Monoclinic Ta2NiAs from first principles

The starting structure is a calculated one from the Alexandria database (agm002226758).

How was it computed?
VASP relaxed the cell in r2SCAN, with PBE PAW potentials (Ni, As, Ta_pv), a 450 eV cutoff, Gaussian smearing of 0.1 eV. A copy was also relaxed with the machine-learned potential MACE-MPA-0.

Computing times, on virtual CPUs of a shared Intel Xeon server
Method | k-points | One run
r2SCAN (VASP) | 8×11×6 | not given
r2SCAN (GPAW) | 8×11×6 | 7.3 min on 8 CPUs
MACE-MPA-0 | n/a | under 1 s on 1 CPU
PBEsol+DMFT (w2dynamics) | 10×8×6 | not given
One run is the wall time to compute the 8-atom cell from scratch, at fixed geometry with those k-points, plus any analysis of its bands, orbitals and charges, which differs between methods. DMFT's k-points and times are for primitive cells, which can have fewer atoms, and one run covers its bands and all the iterations of its loop.

The properties listed below are for a state with no moment on Ni. The density of states is a broadened average over interpolated bands, and can be 20% or more from the value at the Fermi level itself.

Where are the atoms?
data_Ta2NiAs
_symmetry_space_group_name_H-M 'P21/m'
_symmetry_Int_Tables_number 11
_cell_length_a 5.12
_cell_length_b 3.58
_cell_length_c 7.051
_cell_angle_alpha 90
_cell_angle_beta 109.91
_cell_angle_gamma 90
loop_
_atom_site_label
_atom_site_fract_x
_atom_site_fract_y
_atom_site_fract_z
Ni1 0.3505 0.25 0.7142
As1 0.3556 0.25 0.2166
Ta1 0.1843 0.75 0.4273
Ta2 0.8098 0.25 0.0816

What is known of its stability?
At 0 K, MACE-MPA-0 finds no imaginary vibration in a supercell of 32 atoms.

What does the calculation predict?
Property | r2SCAN | MACE-MPA-0
Formation energy (eV/atom) | −0.451 | −0.371
Volume per atom (Å³) | 15.19 | 15.21
Bulk modulus (GPa) | n/a | 229
Density of states at E_F (states/eV per atom) | 0.48 | n/a

It has no band gap in r2SCAN, and the states at the Fermi level are mainly Ta d and Ni d. Dynamical mean-field theory (PBEsol+DMFT in w2dynamics; U = 8.5 eV and J = 0.93 eV on Ni d; a static U of 2 eV on As p) describes the paramagnet at 600 K. Such results depend on U and J, and some true Mott insulators stay metals. The paramagnet is a Fermi liquid. It has a mass enhancement of 1.1 and no large unscreened d moment.